Relaxed structures: Sn4HgSe5

In Sn4HgSe5, a fraction x of the Sn atoms was replaced by Pb. Every composition used one cell of 10 atoms with 4 of these sites, and the atoms and the lattice relaxed.

Sn4HgSe5 (C2/m), unstable to distortion according to a learned potential, relaxed in PBEsol (VASP):
{"group": "C2/m", "cell": {"a": 13.772, "b": 4.172, "c": 10.131, "beta": 118.19}, "sites": [["Hg", "2a", 0, 0, 0], ["Se", "2c", 0, 0, 0.5], ["Se", "4i", 0.0967, 0.5, 0.9077], ["Se", "4i", 0.2076, 0, 0.3045], ["Sn", "4i", 0.1015, 0.5, 0.3992], ["Sn", "4i", 0.1989, 0, 0.8035]]}

Sn3PbHgSe5 (Cm), unstable to distortion according to a learned potential, relaxed in PBEsol (VASP) (doubtful: the cells may differ in a second way, such as a distortion that only some of them made, so their differences needn't come from the stated change):
{"group": "Cm", "cell": {"a": 13.862, "b": 4.188, "c": 10.196, "beta": 117.94}, "sites": [["Hg", "2a", 0.0129, 0, 0.0105], ["Pb", "2a", 0.303, 0.5, 0.1971], ["Se", "2a", 0.0908, 0.5, 0.8989], ["Se", "2a", 0.202, 0, 0.3068], ["Se", "2a", 0.288, 0.5, 0.6921], ["Se", "2a", 0.4039, 0, 0.0809], ["Se", "2a", 0.4971, 0.5, 0.5027], ["Sn", "2a", 0.1011, 0.5, 0.4036], ["Sn", "2a", 0.2023, 0, 0.8048], ["Sn", "2a", 0.3989, 0, 0.6027]]}

SnPb3HgSe5 (Cm), unstable to distortion according to a learned potential, relaxed in PBEsol (VASP) (doubtful: the cells may differ in a second way, such as a distortion that only some of them made, so their differences needn't come from the stated change):
{"group": "Cm", "cell": {"a": 14.043, "b": 4.217, "c": 10.321, "beta": 117.81}, "sites": [["Hg", "2a", 0.4897, 0.5, 0.9814], ["Pb", "2a", 0.0982, 0.5, 0.3964], ["Pb", "2a", 0.197, 0, 0.8017], ["Pb", "2a", 0.3004, 0.5, 0.1942], ["Se", "2a", 0.0001, 0, 0.508], ["Se", "2a", 0.0942, 0.5, 0.916], ["Se", "2a", 0.2141, 0, 0.3136], ["Se", "2a", 0.2977, 0.5, 0.6995], ["Se", "2a", 0.4131, 0, 0.0919], ["Sn", "2a", 0.3955, 0, 0.5972]]}

Pb4HgSe5 (C2/m), unstable to distortion according to a learned potential, relaxed in PBEsol (VASP):
{"group": "C2/m", "cell": {"a": 14.096, "b": 4.248, "c": 10.368, "beta": 118.39}, "sites": [["Hg", "2a", 0, 0, 0], ["Pb", "4i", 0.1026, 0.5, 0.3995], ["Pb", "4i", 0.1975, 0, 0.8043], ["Se", "2c", 0, 0, 0.5], ["Se", "4i", 0.0902, 0.5, 0.9109], ["Se", "4i", 0.204, 0, 0.2961]]}
